Relaxed structures: ZrS3

In ZrS3, one S atom in 24 (site 1 of 3) was replaced by Li or Cu. All runs used one cell of 32 atoms, in which the atoms and the lattice relaxed.

Li substituting for S (site 1 of 3) in ZrS3 (P21/m), 1 in 24, relaxed in r2SCAN+D3(BJ):
32
Lattice="-5.0408 7.2595 0.043 -5.0408 -7.2595 0.043 3.8116 0 9.0115" pbc="T T T"
S -3.387 -2.719 1.544
S -3.365 0.923 1.544
S -0.539 0.9 1.534
S -3.365 4.522 1.544
S -5.579 -2.715 1.577
S -8.428 0.904 1.587
S -5.596 0.914 1.621
S -5.596 4.53 1.621
Zr 0.576 -0.899 3.028
Zr -4.469 -4.537 3.06
Zr -4.464 -0.916 3.071
Zr -4.471 2.722 3.118
S -1.937 -0.96 3.993
S -6.978 -0.855 4.036
S -1.938 2.722 4.003
S -1.943 -4.537 4.051
S 0.577 0.913 4.943
S -4.464 -2.728 4.986
S -4.438 0.916 5.014
S -4.438 4.529 5.014
Zr -1.923 0.87 5.832
Zr -1.923 4.575 5.832
Zr -1.925 -2.713 5.898
Zr -6.966 0.898 5.941
S -3.001 -4.537 7.408
S -0.872 -0.873 7.443
S 2.109 -0.938 7.438
S -0.934 -4.537 7.519
S -5.913 -0.942 7.486
S -2.932 -0.877 7.481
S -1.869 2.722 7.494
Li 0.072 2.722 8.901

Li substituting for S (site 1 of 3) in ZrS3 (P21/m), 1 in 24, relaxed in rVV10:
32
Lattice="-5.1003 7.3343 0.0549 -5.1003 -7.3343 0.0549 3.8359 0 9.0701" pbc="T T T"
S -3.438 -2.747 1.546
S -3.416 0.932 1.546
S -0.568 0.909 1.534
S -3.416 4.569 1.546
S -5.668 -2.743 1.588
S -8.538 0.913 1.601
S -5.688 0.922 1.635
S -5.688 4.579 1.635
Zr 0.57 -0.908 3.041
Zr -4.535 -4.584 3.083
Zr -4.531 -0.925 3.095
Zr -4.538 2.75 3.142
S -1.972 -0.968 4.03
S -1.973 2.75 4.038
S -1.978 -4.584 4.086
S -7.072 -0.865 4.085
S -4.528 -2.756 5.035
S 0.572 0.922 4.981
S -4.498 0.928 5.065
S -4.498 4.573 5.065
Zr -1.955 0.88 5.892
Zr -1.955 4.621 5.892
Zr -1.956 -2.739 5.954
Zr -7.057 0.906 6.009
S -3.05 -4.584 7.476
S -0.881 -0.883 7.514
S 2.126 -0.949 7.51
S -0.951 -4.584 7.597
S -5.982 -0.951 7.569
S -2.974 -0.885 7.565
S -1.886 2.75 7.569
Li 0.089 2.75 8.957

Cu substituting for S (site 1 of 3) in ZrS3 (P21/m), 1 in 24, spin-polarized, relaxed in r2SCAN+D3(BJ):
32
Lattice="-5.0317 7.2696 0.0838 -5.0317 -7.2696 0.0838 3.7345 0 8.8294" pbc="T T T"
S -3.444 -2.719 1.515
S -3.438 0.946 1.451
S -0.604 0.903 1.484
S -3.438 4.506 1.451
S -5.636 -2.72 1.568
S -8.475 0.901 1.599
S -5.671 0.894 1.614
S -5.671 4.558 1.614
Zr -4.517 -4.543 3.035
Zr -4.506 -0.914 3.043
Zr 0.526 -0.904 2.959
Zr -4.525 2.726 3.052
S -1.978 -0.948 3.941
S -1.992 -4.543 3.992
S -7.009 -0.869 4.025
S -1.994 2.726 3.952
S -4.5 -2.721 4.944
S 0.531 0.904 4.86
S -4.472 0.934 4.98
S -4.472 4.518 4.98
Zr -1.975 -6.37 5.84
Zr -1.975 -2.717 5.84
Zr -1.954 0.872 5.781
Zr -1.954 4.58 5.781
S 2.071 -0.953 7.341
S -3.066 -4.543 7.359
S -0.977 -4.543 7.437
S -5.933 -0.923 7.445
S -2.96 -0.864 7.425
S -0.901 -0.894 7.361
S -1.596 2.726 7.441
Cu 0.276 2.726 8.756

Cu substituting for S (site 1 of 3) in ZrS3 (P21/m), 1 in 24, spin-polarized, relaxed in rVV10:
32
Lattice="-5.0936 7.3489 0.0991 -5.0936 -7.3489 0.0991 3.7552 0 8.9265" pbc="T T T"
S -3.499 -2.748 1.538
S -0.637 0.912 1.507
S -3.49 0.954 1.479
S -3.49 4.558 1.479
S -5.731 -2.749 1.607
S -8.593 0.911 1.638
S -5.767 0.903 1.654
S -5.767 4.609 1.654
Zr 0.517 -0.912 2.992
Zr -4.586 -4.593 3.082
Zr -4.576 -0.925 3.092
Zr -4.594 2.756 3.099
S -2.027 -4.593 4.05
S -2.015 -0.959 3.999
S -2.03 2.756 4.01
S -7.109 -0.878 4.098
S 0.527 0.915 4.919
S -4.567 -2.752 5.018
S -4.534 0.945 5.054
S -4.534 4.567 5.054
Zr -2.003 -2.746 5.918
Zr -1.987 0.881 5.86
Zr -1.987 4.631 5.86
Zr -7.097 0.908 6.018
S -3.113 -4.593 7.445
S 2.095 -0.961 7.433
S -0.987 -4.593 7.538
S -2.998 -0.876 7.532
S -0.906 -0.902 7.452
S -1.676 2.756 7.541
S -5.999 -0.935 7.551
Cu 0.247 2.756 8.826
